Relaxed structures: InN

In InN, one In atom in 16 was replaced by Zn, Ga or Cd. All runs used one cell of 32 atoms, in which the atoms and the lattice relaxed.

InN (Fm-3m), relaxed in r2SCAN+rVV10:
{"group": "Fm-3m", "cell": {"a": 4.642}, "sites": [["In", "4a", 0, 0, 0], ["N", "4b", 0, 0, 0.5]]}

Zn substituting for In in InN (Fm-3m), 1 in 16, relaxed in r2SCAN:
{"group": "Im-3m", "cell": {"a": 9.276}, "sites": [["In", "6b", 0, 0, 0.5], ["In", "24h", 0, 0.248, 0.248], ["N", "8c", 0.25, 0.25, 0.25], ["N", "12d", 0, 0.25, 0.5], ["N", "12e", 0, 0, 0.2499], ["Zn", "2a", 0, 0, 0]]}

Zn substituting for In in InN (Fm-3m), 1 in 16, relaxed in PBEsol:
{"group": "Im-3m", "cell": {"a": 9.258}, "sites": [["In", "6b", 0, 0, 0.5], ["In", "24h", 0, 0.248, 0.248], ["N", "8c", 0.25, 0.25, 0.25], ["N", "12d", 0, 0.25, 0.5], ["N", "12e", 0, 0, 0.2494], ["Zn", "2a", 0, 0, 0]]}

Zn substituting for In in InN (Fm-3m), 1 in 16, relaxed in r2SCAN+rVV10:
{"group": "Im-3m", "cell": {"a": 9.249}, "sites": [["In", "6b", 0, 0, 0.5], ["In", "24h", 0, 0.248, 0.248], ["N", "8c", 0.25, 0.25, 0.25], ["N", "12d", 0, 0.25, 0.5], ["N", "12e", 0, 0, 0.2497], ["Zn", "2a", 0, 0, 0]]}

Ga substituting for In in InN (Fm-3m), 1 in 16, relaxed in r2SCAN:
{"group": "Im-3m", "cell": {"a": 9.264}, "sites": [["Ga", "2a", 0, 0, 0], ["In", "6b", 0, 0, 0.5], ["In", "24h", 0, 0.2481, 0.2481], ["N", "8c", 0.25, 0.25, 0.25], ["N", "12d", 0, 0.25, 0.5], ["N", "12e", 0, 0, 0.2401]]}

Ga substituting for In in InN (Fm-3m), 1 in 16, relaxed in PBEsol:
{"group": "Im-3m", "cell": {"a": 9.25}, "sites": [["Ga", "2a", 0, 0, 0], ["In", "6b", 0, 0, 0.5], ["In", "24h", 0, 0.2482, 0.2482], ["N", "8c", 0.25, 0.25, 0.25], ["N", "12d", 0, 0.25, 0.5], ["N", "12e", 0, 0, 0.2398]]}

Ga substituting for In in InN (Fm-3m), 1 in 16, relaxed in r2SCAN+rVV10:
{"group": "Im-3m", "cell": {"a": 9.238}, "sites": [["Ga", "2a", 0, 0, 0], ["In", "6b", 0, 0, 0.5], ["In", "24h", 0, 0.2482, 0.2482], ["N", "8c", 0.25, 0.25, 0.25], ["N", "12d", 0, 0.25, 0.5], ["N", "12e", 0, 0, 0.2401]]}

Ga substituting for In in InN (Fm-3m), 1 in 16, relaxed in HSE06:
{"group": "Im-3m", "cell": {"a": 9.232}, "sites": [["Ga", "2a", 0, 0, 0], ["In", "6b", 0, 0, 0.5], ["In", "24h", 0, 0.2482, 0.2482], ["N", "8c", 0.25, 0.25, 0.25], ["N", "12d", 0, 0.25, 0.5], ["N", "12e", 0, 0, 0.2402]]}

Cd substituting for In in InN (Fm-3m), 1 in 16, relaxed in r2SCAN:
{"group": "Im-3m", "cell": {"a": 9.321}, "sites": [["Cd", "2a", 0, 0, 0], ["In", "6b", 0, 0, 0.5], ["In", "24h", 0, 0.2496, 0.2496], ["N", "8c", 0.25, 0.25, 0.25], ["N", "12d", 0, 0.25, 0.5], ["N", "12e", 0, 0, 0.2576]]}

Cd substituting for In in InN (Fm-3m), 1 in 16, relaxed in PBEsol:
{"group": "Im-3m", "cell": {"a": 9.303}, "sites": [["Cd", "2a", 0, 0, 0], ["In", "6b", 0, 0, 0.5], ["In", "24h", 0, 0.2495, 0.2495], ["N", "8c", 0.25, 0.25, 0.25], ["N", "12d", 0, 0.25, 0.5], ["N", "12e", 0, 0, 0.2572]]}

Cd substituting for In in InN (Fm-3m), 1 in 16, relaxed in r2SCAN+rVV10:
{"group": "Im-3m", "cell": {"a": 9.293}, "sites": [["Cd", "2a", 0, 0, 0], ["In", "6b", 0, 0, 0.5], ["In", "24h", 0, 0.2496, 0.2496], ["N", "8c", 0.25, 0.25, 0.25], ["N", "12d", 0, 0.25, 0.5], ["N", "12e", 0, 0, 0.2573]]}

Cd substituting for In in InN (Fm-3m), 1 in 16, relaxed in HSE06:
{"group": "Im-3m", "cell": {"a": 9.29}, "sites": [["Cd", "2a", 0, 0, 0], ["In", "6b", 0, 0, 0.5], ["In", "24h", 0, 0.2497, 0.2497], ["N", "8c", 0.25, 0.25, 0.25], ["N", "12d", 0, 0.25, 0.5], ["N", "12e", 0, 0, 0.2576]]}
